CdHg3SeTe3 (Amm2)

CdHg3SeTe3 was built from Cd4SeTe3 (Amm2; itself made from CdTe by substitution) by replacing 75% of the Cd by Hg in an ordered pattern.

How was it computed?
Our DFT code relaxed the cell in r2SCAN, with our DFT code's soft PAW datasets, plane waves to 500 eV, Gaussian smearing of 0.02 eV. A copy was also relaxed with PBEsol (our DFT code) and the machine-learned potential PET-MAD-S 1.6.

Computing times, on virtual CPUs of a shared AMD EPYC server
Method | k-points | One run
r2SCAN (our DFT code) | 6×4×4 | 74 s on 1 CPU
PBEsol (our DFT code) | 6×4×4 | 82 s on 1 CPU
v2-sregTM (VASP) | 6×4×4 | not given
r2SCAN+D3(BJ) (our DFT code) | 6×4×4 | 54 s on 1 CPU
N12-SX (VASP) | 4×2×2 | not given
PET-MAD-S 1.6 | n/a | under 1 s on 1 CPU
One run is the wall time to compute the 8-atom cell from scratch, at fixed geometry with those k-points, plus any analysis of its bands, orbitals and charges, which differs between methods. Semilocal runs correct the energies, forces and stresses of N12-SX (VASP) for a coarse k-mesh, and a single run's time leaves them out.

Where are the atoms?
data_CdHg3SeTe3
_symmetry_space_group_name_H-M 'Amm2'
_symmetry_Int_Tables_number 38
_cell_length_a 4.575
_cell_length_b 9.152
_cell_length_c 12.941
_cell_angle_alpha 90
_cell_angle_beta 90
_cell_angle_gamma 90
loop_
_atom_site_label
_atom_site_fract_x
_atom_site_fract_y
_atom_site_fract_z
Se1 0 0 0.376
Hg1 0 0.2418 0.2539
Cd1 0.5 0 0.4887
Hg2 0.5 0 0.0025
Te1 0.5 0.2533 0.1248
Te2 0 0 0.8754

Cd has 2 Se at 2.71 and 2 Te at 2.86 Å.

What does the calculation predict?
Property | r2SCAN | PBEsol | PET-MAD-S 1.6
Formation energy (eV/atom) | −0.306 | −0.222 | −0.321
Volume per atom (Å³) | 33.86 | 32.92 | 33.94
Bulk modulus (GPa) | n/a | 44 | 40
Shear modulus (GPa) | n/a | 14 | 11
Debye temperature from elasticity (K) | n/a | 143 | 127

It has no band gap in r2SCAN. It has none in N12-SX either.

What is known of its stability?
At 0 K, r2SCAN finds no imaginary vibration at the zone centre. Its r2SCAN energy of mixing from Cd4SeTe3 and Hg4SeTe3 in the Amm2 structure is −4 meV/atom.